Relaxed structures: AuCu2GaS4

One point defect at a time was put into AuCu2GaS4: S-on-Au antisite; S interstitial. The perfect cell has 32 atoms. Its lattice was held, and the atoms relaxed.

A neutral S-on-Au antisite in AuCu2GaS4 (I-42m), 32-atom cell, relaxed in r2SCAN:
32
Lattice="-5.4057 -5.4057 0 -5.4057 5.4057 0 -5.4057 0 -10.4655" pbc="T T T"
Ga -8.166 2.752 -10.386
S -9.58 -3.858 -9.188
S -12.294 -1.342 -9.068
S -9.359 1.349 -9.061
S -6.917 -1.621 -8.958
Cu -13.618 0.049 -7.875
Cu -10.937 -2.628 -7.778
Cu -8.095 -0.072 -7.849
Cu -10.785 2.606 -7.848
S -9.546 4.098 -6.662
S -9.554 -1.303 -6.595
S -12.125 1.237 -6.626
S -6.713 1.25 -6.625
Ga -5.393 -0.021 -5.26
Au -8.108 -2.753 -5.24
Ga -10.824 -0.022 -5.22
Au -8.109 2.732 -5.24
S -6.663 -1.303 -3.886
S -9.504 1.25 -3.856
S -4.093 1.238 -3.854
S -6.671 4.098 -3.819
Cu -5.279 -2.627 -2.703
Cu -8.121 -0.072 -2.632
Cu -2.599 0.049 -2.606
Cu -5.431 2.607 -2.632
S -9.301 -1.618 -1.52
S -3.922 -1.342 -1.412
S -6.857 1.35 -1.42
S -6.637 -3.856 -1.294
Ga -8.051 2.751 -0.095
S -5.408 -4.965 -0.007
Au -5.406 -0.015 -0.008

A neutral S interstitial in AuCu2GaS4 (I-42m), 32-atom cell, relaxed in r2SCAN:
33
Lattice="-5.4057 -5.4057 0 -5.4057 5.4057 0 -5.4057 0 -10.4655" pbc="T T T"
Au -15.879 -0.125 -10.389
Au -10.771 -0.065 -10.289
S -12.284 -1.572 -9.202
S -6.918 -1.241 -9.151
S -9.256 1.45 -9.234
S -9.546 -3.786 -9.054
Cu -13.806 -0.139 -8.358
Cu -10.656 2.958 -8.324
Cu -8.091 0.115 -7.833
S -11.986 1.146 -7.779
Cu -10.924 -2.65 -7.69
S -9.69 -1.01 -6.686
S -9.567 4.157 -6.702
S -6.699 1.257 -6.536
S -12.169 1.606 -5.856
Au -8.17 2.761 -5.36
Au -8.987 -2.646 -5.197
Ga -5.473 -0.135 -5.187
Ga -10.761 -0.023 -4.938
S -6.76 -1.373 -3.813
S -6.693 3.975 -3.78
S -4.163 1.06 -3.721
S -9.382 1.311 -3.743
Cu -5.384 -2.711 -2.654
Cu -2.632 -0.114 -2.567
Cu -8.017 0.002 -2.556
Cu -5.431 2.558 -2.59
S -6.636 -4.172 -1.464
S -9.348 -1.523 -1.504
S -4.036 -1.418 -1.392
S -6.831 1.397 -1.252
Ga -7.977 -2.836 -0.257
Ga -2.747 -2.636 -0.007

A neutral S interstitial in AuCu2GaS4 (I-42m), 32-atom cell, relaxed in PBEsol:
33
Lattice="-5.3426 -5.3426 0 -5.3426 5.3426 0 -5.3426 0 -10.4731" pbc="T T T"
Ga -8.019 -2.586 -10.449
Au -15.714 -0.045 -10.423
Au -10.671 -0.1 -10.276
S -12.224 -1.601 -9.244
S -9.189 1.408 -9.152
S -9.491 -3.689 -9.057
S -6.722 -1.292 -9.093
Cu -13.798 -0.195 -8.465
S -11.873 0.879 -7.999
Cu -8.012 0.015 -7.855
Cu -10.618 2.747 -7.901
Cu -10.905 -2.614 -7.724
S -9.572 -1.117 -6.693
S -9.403 4.156 -6.678
S -6.677 1.222 -6.562
S -11.851 1.676 -6.097
Au -8.027 2.766 -5.336
Ga -5.383 -0.051 -5.184
Au -8.473 -2.456 -5.107
Ga -10.586 0.016 -5.004
S -6.639 -1.343 -3.79
S -4.096 1.192 -3.765
S -9.233 1.323 -3.751
S -6.625 4.007 -3.801
Cu -5.301 -2.694 -2.625
Cu -2.666 -0.067 -2.601
Cu -5.435 2.566 -2.591
Cu -7.941 -0.018 -2.536
S -6.585 -4.126 -1.484
S -9.312 -1.482 -1.507
S -3.989 -1.372 -1.381
S -6.745 1.359 -1.255
Ga -2.651 2.485 -0.278
